Relaxed structures: In5Al2As4Sb3

In In5Al2As4Sb3, every Sb atom was replaced by P or Bi. Each began in the structure of In5Al2As4Sb3, and the atoms and the lattice relaxed within its symmetry.

In5Al2As4Sb3 (R3m), relaxed in PBEsol:
{"group": "R3m", "cell": {"a": 4.356, "c": 74.835}, "sites": [["Al", "3a", 0, 0, 0.463], ["Al", "3a", 0, 0, 0.8958], ["As", "3a", 0, 0, 0.2848], ["As", "3a", 0, 0, 0.4302], ["As", "3a", 0, 0, 0.5712], ["As", "3a", 0, 0, 0.998], ["In", "3a", 0, 0, 0.0331], ["In", "3a", 0, 0, 0.1789], ["In", "3a", 0, 0, 0.32], ["In", "3a", 0, 0, 0.6067], ["In", "3a", 0, 0, 0.7521], ["Sb", "3a", 0, 0, 0.1414], ["Sb", "3a", 0, 0, 0.7146], ["Sb", "3a", 0, 0, 0.8603]]}

In5Al2As4Sb3 (R3m), relaxed in r2SCAN+D3(BJ):
{"group": "R3m", "cell": {"a": 4.35, "c": 74.797}, "sites": [["Al", "3a", 0, 0, 0.1043], ["Al", "3a", 0, 0, 0.537], ["As", "3a", 0, 0, 0.0019], ["As", "3a", 0, 0, 0.4288], ["As", "3a", 0, 0, 0.5697], ["As", "3a", 0, 0, 0.7152], ["In", "3a", 0, 0, 0.2479], ["In", "3a", 0, 0, 0.3933], ["In", "3a", 0, 0, 0.68], ["In", "3a", 0, 0, 0.8212], ["In", "3a", 0, 0, 0.9669], ["Sb", "3a", 0, 0, 0.1397], ["Sb", "3a", 0, 0, 0.2854], ["Sb", "3a", 0, 0, 0.8586]]}

In5Al2As4P3 (R3m), relaxed in PBEsol:
{"group": "R3m", "cell": {"a": 4.154, "c": 71.38}, "sites": [["Al", "3a", 0, 0, 0.1101], ["Al", "3a", 0, 0, 0.5334], ["As", "3a", 0, 0, 0.433], ["As", "3a", 0, 0, 0.5677], ["As", "3a", 0, 0, 0.7158], ["As", "3a", 0, 0, 0.9988], ["In", "3a", 0, 0, 0.2479], ["In", "3a", 0, 0, 0.3961], ["In", "3a", 0, 0, 0.6791], ["In", "3a", 0, 0, 0.8218], ["In", "3a", 0, 0, 0.9621], ["P", "3a", 0, 0, 0.1431], ["P", "3a", 0, 0, 0.2835], ["P", "3a", 0, 0, 0.8577]]}

In5Al2As4Bi3 (R3m), relaxed in PBEsol:
{"group": "R3m", "cell": {"a": 4.404, "c": 76.201}, "sites": [["Al", "3a", 0, 0, 0.462], ["Al", "3a", 0, 0, 0.8976], ["As", "3a", 0, 0, 0.2849], ["As", "3a", 0, 0, 0.4297], ["As", "3a", 0, 0, 0.5724], ["As", "3a", 0, 0, 0.997], ["Bi", "3a", 0, 0, 0.1412], ["Bi", "3a", 0, 0, 0.7142], ["Bi", "3a", 0, 0, 0.8616], ["In", "3a", 0, 0, 0.0314], ["In", "3a", 0, 0, 0.1789], ["In", "3a", 0, 0, 0.3196], ["In", "3a", 0, 0, 0.6074], ["In", "3a", 0, 0, 0.7522]]}

In5Al2As4Bi3 (R3m), relaxed in r2SCAN+D3(BJ):
{"group": "R3m", "cell": {"a": 4.4, "c": 76.0}, "sites": [["Al", "3a", 0, 0, 0.462], ["Al", "3a", 0, 0, 0.8974], ["As", "3a", 0, 0, 0.2849], ["As", "3a", 0, 0, 0.4298], ["As", "3a", 0, 0, 0.5723], ["As", "3a", 0, 0, 0.9971], ["Bi", "3a", 0, 0, 0.1412], ["Bi", "3a", 0, 0, 0.7142], ["Bi", "3a", 0, 0, 0.8614], ["In", "3a", 0, 0, 0.0316], ["In", "3a", 0, 0, 0.179], ["In", "3a", 0, 0, 0.3196], ["In", "3a", 0, 0, 0.6073], ["In", "3a", 0, 0, 0.7522]]}

In5Al2As4Bi3 (R3m), held on the lattice of In5Al2As4Sb3, relaxed in r2SCAN:
{"group": "R3m", "cell": {"a": 4.373, "c": 75.143}, "sites": [["Al", "3a", 0, 0, 0.4621], ["Al", "3a", 0, 0, 0.8975], ["As", "3a", 0, 0, 0.2848], ["As", "3a", 0, 0, 0.4297], ["As", "3a", 0, 0, 0.5722], ["As", "3a", 0, 0, 0.997], ["Bi", "3a", 0, 0, 0.1411], ["Bi", "3a", 0, 0, 0.7142], ["Bi", "3a", 0, 0, 0.8615], ["In", "3a", 0, 0, 0.0316], ["In", "3a", 0, 0, 0.179], ["In", "3a", 0, 0, 0.3196], ["In", "3a", 0, 0, 0.6073], ["In", "3a", 0, 0, 0.7522]]}

In5Al2As4Bi3 (R3m), held on the lattice of In5Al2As4Sb3, relaxed in PBEsol:
{"group": "R3m", "cell": {"a": 4.357, "c": 74.812}, "sites": [["Al", "3a", 0, 0, 0.4621], ["Al", "3a", 0, 0, 0.8978], ["As", "3a", 0, 0, 0.2847], ["As", "3a", 0, 0, 0.4296], ["As", "3a", 0, 0, 0.5722], ["As", "3a", 0, 0, 0.9969], ["Bi", "3a", 0, 0, 0.1412], ["Bi", "3a", 0, 0, 0.7142], ["Bi", "3a", 0, 0, 0.8617], ["In", "3a", 0, 0, 0.0314], ["In", "3a", 0, 0, 0.179], ["In", "3a", 0, 0, 0.3196], ["In", "3a", 0, 0, 0.6074], ["In", "3a", 0, 0, 0.7522]]}
